Crystal record: NaGeNO (Pca21)

The starting structure is that of LiSiNO (Pca2_1), with Li replaced by Na and Si replaced by Ge.

Method
PBEsol: plane-wave DFT (GPAW), gave the structure
HSE06@PBE: hybrid DFT (GPAW), at the PBEsol geometry
MACE-MPA-0+D3(BJ): machine-learned potential, relaxed for itself

Computing times, on virtual CPUs of a shared server
Method | k-points | One run
PBEsol (GPAW) | 5×4×5 | 3.8 min on 4 CPUs
HSE06@PBE (GPAW) | 3×2×3 | 3.1 min on 4 CPUs
MACE-MPA-0+D3(BJ) | n/a | 1 s on 1 CPU
One run is the wall time to compute the 16-atom cell from scratch, at fixed geometry with those k-points, plus any analysis of its bands, orbitals and charges, which differs between methods.

Structure
The crystal is orthorhombic (Pca21). Its primitive cell in fractional coordinates:
a, b, c = 5.616, 7.43, 5.05 Å; α, β, γ = 90°, 90°, 90°
N 0.389 0.074 0.14
N 0.611 0.926 0.64
N 0.111 0.074 0.64
N 0.889 0.926 0.14
O 0.0184 0.6706 0.5674
O 0.4816 0.6706 0.0674
O 0.9816 0.3294 0.0674
O 0.5184 0.3294 0.5674
Na 0.5704 0.3723 0.0374
Na 0.4296 0.6277 0.5374
Na 0.9296 0.3723 0.5374
Na 0.0704 0.6277 0.0374
Ge 0.4181 0.1103 0.5053
Ge 0.9181 0.8897 0.5053
Ge 0.0819 0.1103 0.0053
Ge 0.5819 0.8897 0.0053

Na has 1 N at 2.49 and 4 O at 2.28 to 2.71 Å; Ge has 3 N at 1.87 and 1 O at 1.75 Å.

Properties
Band gap (eV): PBEsol gives 2.98, HSE06@PBE gives 4.37
Formation energy (eV/atom): PBEsol gives −1.090, MACE-MPA-0+D3(BJ) gives −1.214
Volume per atom (Å³): PBEsol gives 13.17, MACE-MPA-0+D3(BJ) gives 12.99
Bulk modulus (GPa): PBEsol gives 89, MACE-MPA-0+D3(BJ) gives 94
Harmonic-mean electron mass (m_e): PBEsol gives 0.334
Shear modulus (GPa): PBEsol gives 48, MACE-MPA-0+D3(BJ) gives 45

Stability
At 0 K, PBEsol finds no imaginary vibration at the zone centre.